Relaxed structures: MgZrCSe

In MgZrCSe, every Mg atom was replaced by Ca, Zn or Cd. Each began in the structure of MgZrCSe, and the atoms and the lattice relaxed within its symmetry.

CdZrCSe (P3m1), held on the lattice of MgZrCSe, relaxed in PBE (VASP):
{"group": "P3m1", "cell": {"a": 3.955, "c": 6.582}, "sites": [["C", "1a", 0, 0, 0.3764], ["Cd", "1b", "1/3", "2/3", 0.4296], ["Se", "1b", "1/3", "2/3", 0.8754], ["Zr", "1a", 0, 0, 0.0786]]}
